Relaxed structures: Ta2W3C5

In Ta2W3C5, every Ta atom was replaced by Ti, V or Mo. Each began in the structure of Ta2W3C5, and the atoms and the lattice relaxed within its symmetry.

Ta2W3C5 (Amm2), relaxed in r2SCAN+D3(BJ):
{"group": "Amm2", "cell": {"a": 2.841, "b": 14.767, "c": 5.112}, "sites": [["C", "2b", 0.5, 0, 0.6737], ["C", "4e", 0.5, 0.1, 0.1591], ["C", "4e", 0.5, 0.2025, 0.6709], ["Ta", "4d", 0, 0.1011, 0.5012], ["W", "2a", 0, 0, 0.9964], ["W", "4d", 0, 0.2001, 0.0004]]}

Ti2W3C5 (Amm2), relaxed in PBEsol:
{"group": "Amm2", "cell": {"a": 2.79, "b": 14.634, "c": 5.076}, "sites": [["C", "2b", 0.5, 0, 0.6746], ["C", "4e", 0.5, 0.0991, 0.1571], ["C", "4e", 0.5, 0.2023, 0.6723], ["Ti", "4d", 0, 0.1009, 0.5024], ["W", "2a", 0, 0, 0.991], ["W", "4d", 0, 0.2002, 0.002]]}

Ti2W3C5 (Amm2), relaxed in r2SCAN+D3(BJ):
{"group": "Amm2", "cell": {"a": 2.788, "b": 14.69, "c": 5.096}, "sites": [["C", "2b", 0.5, 0, 0.6732], ["C", "4e", 0.5, 0.0986, 0.1564], ["C", "4e", 0.5, 0.2022, 0.6731], ["Ti", "4d", 0, 0.1019, 0.5035], ["W", "2a", 0, 0, 0.9879], ["W", "4d", 0, 0.2003, 0.0032]]}

V2W3C5 (Amm2), relaxed in PBEsol:
{"group": "Amm2", "cell": {"a": 2.773, "b": 14.289, "c": 4.945}, "sites": [["C", "2b", 0.5, 0, 0.6615], ["C", "4e", 0.5, 0.0996, 0.1733], ["C", "4e", 0.5, 0.1978, 0.6629], ["V", "4d", 0, 0.0987, 0.501], ["W", "2a", 0, 0, 0.9977], ["W", "4d", 0, 0.2, 0.9999]]}

V2W3C5 (Amm2), relaxed in r2SCAN+D3(BJ):
{"group": "Amm2", "cell": {"a": 2.772, "b": 14.332, "c": 4.961}, "sites": [["C", "2b", 0.5, 0, 0.662], ["C", "4e", 0.5, 0.0995, 0.1725], ["C", "4e", 0.5, 0.1981, 0.6634], ["V", "4d", 0, 0.0989, 0.5013], ["W", "2a", 0, 0, 0.9971], ["W", "4d", 0, 0.2, 0.9999]]}

Mo2W3C5 (Amm2), relaxed in PBEsol:
{"group": "Amm2", "cell": {"a": 2.819, "b": 14.478, "c": 5.017}, "sites": [["C", "2b", 0.5, 0, 0.6679], ["C", "4e", 0.5, 0.0999, 0.1655], ["C", "4e", 0.5, 0.2005, 0.6673], ["Mo", "4d", 0, 0.0999, 0.5002], ["W", "2a", 0, 0, 0.9995], ["W", "4d", 0, 0.1999, 0]]}

Mo2W3C5 (Amm2), relaxed in r2SCAN+D3(BJ):
{"group": "Amm2", "cell": {"a": 2.822, "b": 14.511, "c": 5.029}, "sites": [["C", "2b", 0.5, 0, 0.6685], ["C", "4e", 0.5, 0.0999, 0.1648], ["C", "4e", 0.5, 0.2007, 0.6677], ["Mo", "4d", 0, 0.0999, 0.5003], ["W", "2a", 0, 0, 0.9993], ["W", "4d", 0, 0.1999, 0]]}

Mo2W3C5 (Amm2), held on the lattice of Ta2W3C5, relaxed in r2SCAN:
{"group": "Amm2", "cell": {"a": 2.848, "b": 14.816, "c": 5.129}, "sites": [["C", "2b", 0.5, 0, 0.6691], ["C", "4e", 0.5, 0.0999, 0.164], ["C", "4e", 0.5, 0.2009, 0.6681], ["Mo", "4d", 0, 0.0999, 0.5004], ["W", "2a", 0, 0, 0.9991], ["W", "4d", 0, 0.1999, 0.0001]]}

Mo2W3C5 (Amm2), held on the lattice of Ta2W3C5, relaxed in PBEsol:
{"group": "Amm2", "cell": {"a": 2.841, "b": 14.73, "c": 5.1}, "sites": [["C", "2b", 0.5, 0, 0.6683], ["C", "4e", 0.5, 0.0999, 0.1649], ["C", "4e", 0.5, 0.2007, 0.6676], ["Mo", "4d", 0, 0.0999, 0.5003], ["W", "2a", 0, 0, 0.9993], ["W", "4d", 0, 0.1999, 0.0001]]}

Mo2W3C5 (Amm2), held on the lattice of Ta2W3C5, relaxed in r2SCAN+D3(BJ):
{"group": "Amm2", "cell": {"a": 2.841, "b": 14.768, "c": 5.113}, "sites": [["C", "2b", 0.5, 0, 0.669], ["C", "4e", 0.5, 0.0999, 0.1642], ["C", "4e", 0.5, 0.2009, 0.668], ["Mo", "4d", 0, 0.0999, 0.5004], ["W", "2a", 0, 0, 0.9991], ["W", "4d", 0, 0.1999, 0.0001]]}
